Relaxed structures: Ti2Sn3S5Se5

In Ti2Sn3S5Se5, every Ti atom was replaced by Ge, Zr or W. Each began in the structure of Ti2Sn3S5Se5, and the atoms and the lattice relaxed within its symmetry.

Ti2Sn3S5Se5 (P3m1), relaxed in rev-vdW-DF2 (Quantum ESPRESSO):
{"group": "P3m1", "cell": {"a": 3.663, "c": 29.926}, "sites": [["S", "1b", "1/3", "2/3", 0.8524], ["S", "1c", "2/3", "1/3", 0.1388], ["S", "1c", "2/3", "1/3", 0.3454], ["S", "1c", "2/3", "1/3", 0.7649], ["S", "1c", "2/3", "1/3", 0.9481], ["Se", "1b", "1/3", "2/3", 0.041], ["Se", "1b", "1/3", "2/3", 0.2437], ["Se", "1b", "1/3", "2/3", 0.4503], ["Se", "1b", "1/3", "2/3", 0.6658], ["Se", "1c", "2/3", "1/3", 0.5557], ["Sn", "1a", 0, 0, 0.1889], ["Sn", "1a", 0, 0, 0.3955], ["Sn", "1a", 0, 0, 0.6108], ["Ti", "1a", 0, 0, 0.8087], ["Ti", "1a", 0, 0, 0.9899]]}

Zr2Sn3S5Se5 (P3m1), relaxed in rev-vdW-DF2 (Quantum ESPRESSO):
{"group": "P3m1", "cell": {"a": 3.751, "c": 30.144}, "sites": [["S", "1b", "1/3", "2/3", 0.8522], ["S", "1c", "2/3", "1/3", 0.1456], ["S", "1c", "2/3", "1/3", 0.3463], ["S", "1c", "2/3", "1/3", 0.758], ["S", "1c", "2/3", "1/3", 0.9491], ["Se", "1b", "1/3", "2/3", 0.0489], ["Se", "1b", "1/3", "2/3", 0.2478], ["Se", "1b", "1/3", "2/3", 0.4486], ["Se", "1b", "1/3", "2/3", 0.6583], ["Se", "1c", "2/3", "1/3", 0.5509], ["Sn", "1a", 0, 0, 0.1943], ["Sn", "1a", 0, 0, 0.3951], ["Sn", "1a", 0, 0, 0.6047], ["Zr", "1a", 0, 0, 0.8052], ["Zr", "1a", 0, 0, 0.9953]]}

Zr2Sn3S5Se5 (P3m1), held on the lattice of Ti2Sn3S5Se5, relaxed in rev-vdW-DF2 (Quantum ESPRESSO):
{"group": "P3m1", "cell": {"a": 3.663, "c": 29.913}, "sites": [["S", "1b", "1/3", "2/3", 0.8537], ["S", "1c", "2/3", "1/3", 0.1442], ["S", "1c", "2/3", "1/3", 0.3453], ["S", "1c", "2/3", "1/3", 0.7563], ["S", "1c", "2/3", "1/3", 0.9471], ["Se", "1b", "1/3", "2/3", 0.0501], ["Se", "1b", "1/3", "2/3", 0.2489], ["Se", "1b", "1/3", "2/3", 0.45], ["Se", "1b", "1/3", "2/3", 0.6597], ["Se", "1c", "2/3", "1/3", 0.55], ["Sn", "1a", 0, 0, 0.1942], ["Sn", "1a", 0, 0, 0.3953], ["Sn", "1a", 0, 0, 0.6049], ["Zr", "1a", 0, 0, 0.8051], ["Zr", "1a", 0, 0, 0.995]]}
